TaWAl6 (Cmmm)

TaWAl6 was modelled from NbWAl6 (Cmmm; itself made from NbAl3 by substitution) by replacing Nb by Ta.

Method
The DFT code relaxed the cell in PBEsol, with the DFT code's soft PAW datasets, plane waves to 420 eV, Gaussian smearing of 0.1 eV. A copy was also relaxed with the machine-learned potential PET-OMat-S and r2SCAN.

Computing times, on virtual CPUs of a shared Intel Xeon (Granite Rapids) server
Method | k-points | One run
PBEsol | 8×8×7 | 35 s on 1 CPU
r2SCAN | 8×8×7 | 28 s on 1 CPU
PET-OMat-S | n/a | under 1 s on 1 CPU
One run is the wall time to compute the 8-atom cell from scratch, at fixed geometry with those k-points, plus any analysis of its bands, orbitals and charges, which differs between methods.

The resistivity is only the part that phonons cause in a perfect, ordered crystal, by the Boltzmann equation with harmonic phonons and no thermal expansion. In tests, half of 39 compounds measured 1.2 to 2 times PBEsol's, in part from their defects. A third measured more, carbides often several times as much, and a few somewhat less. Spin-orbit coupling is left out, and can matter with Ta or W: in tests with Ta, W, Re, Ir and Pt, leaving it out put the resistivity 4 to 36% low. The mean over directions is the inverse of the mean conductivity, and is near a polycrystal's value.

Structure
The crystal is orthorhombic (Cmmm). Its primitive cell in POSCAR format:
TaWAl6
1.0
2.6941 -4.1874 0
2.6941 4.1874 0
0 0 5.3935
Al Ta W
6 1 1
Direct
0.5 0.5 0
0 0.5 0.2505
0.5 0 0.2505
0 0 0.5
0.5 0 0.7495
0 0.5 0.7495
0 0 0
0.5 0.5 0.5

Properties
Formation energy (eV/atom): PBEsol gives −0.214, PET-OMat-S gives −0.228, r2SCAN gives −0.255
Volume per atom (Å³): PBEsol gives 15.21, PET-OMat-S gives 15.58, r2SCAN gives 15.24
Resistivity from phonons at 300 K (mean over directions), in μΩ cm: PBEsol gives 48.2, r2SCAN gives 37.7
Bulk modulus (GPa): PBEsol gives 146, PET-OMat-S gives 131, r2SCAN gives 151

It has no band gap in PBEsol, and the states at the Fermi level are mainly W d and Al p.

Stability
At 0 K, PBEsol finds no imaginary vibration in a supercell of 64 atoms.